Relaxed structures: Cs2K2ZnP2

In Cs2K2ZnP2, a fraction x of the P atoms was replaced by Bi. Every composition used one cell of 7 atoms with 2 of these sites, and the atoms and the lattice relaxed.

Cs2K2ZnP2 (R-3m), relaxed in LDA (SIESTA):
{"group": "R-3m", "cell": {"a": 5.781, "c": 25.269}, "sites": [["Cs", "6c", 0, 0, 0.3791], ["K", "6c", 0, 0, 0.2086], ["P", "6c", 0, 0, 0.0869], ["Zn", "3a", 0, 0, 0]]}

Cs2K2ZnBiP (R3m), relaxed in PBEsol (our DFT code):
{"group": "R3m", "cell": {"a": 6.133, "c": 27.3}, "sites": [["Bi", "3a", 0, 0, 0.9115], ["Cs", "3a", 0, 0, 0.3817], ["Cs", "3a", 0, 0, 0.6277], ["K", "3a", 0, 0, 0.2024], ["K", "3a", 0, 0, 0.7858], ["P", "3a", 0, 0, 0.0856], ["Zn", "3a", 0, 0, 0.0054]]}

Cs2K2ZnBiP (R3m), relaxed in r2SCAN (our DFT code):
{"group": "R3m", "cell": {"a": 6.237, "c": 27.475}, "sites": [["Bi", "3a", 0, 0, 0.0883], ["Cs", "3a", 0, 0, 0.3715], ["Cs", "3a", 0, 0, 0.6184], ["K", "3a", 0, 0, 0.2139], ["K", "3a", 0, 0, 0.7979], ["P", "3a", 0, 0, 0.9151], ["Zn", "3a", 0, 0, 0.9949]]}

Cs2K2ZnBiP (R3m), relaxed in LDA (SIESTA):
{"group": "R3m", "cell": {"a": 5.961, "c": 26.86}, "sites": [["Bi", "3a", 0, 0, 0.9096], ["Cs", "3a", 0, 0, 0.3815], ["Cs", "3a", 0, 0, 0.6301], ["K", "3a", 0, 0, 0.2025], ["K", "3a", 0, 0, 0.785], ["P", "3a", 0, 0, 0.0864], ["Zn", "3a", 0, 0, 0.005]]}
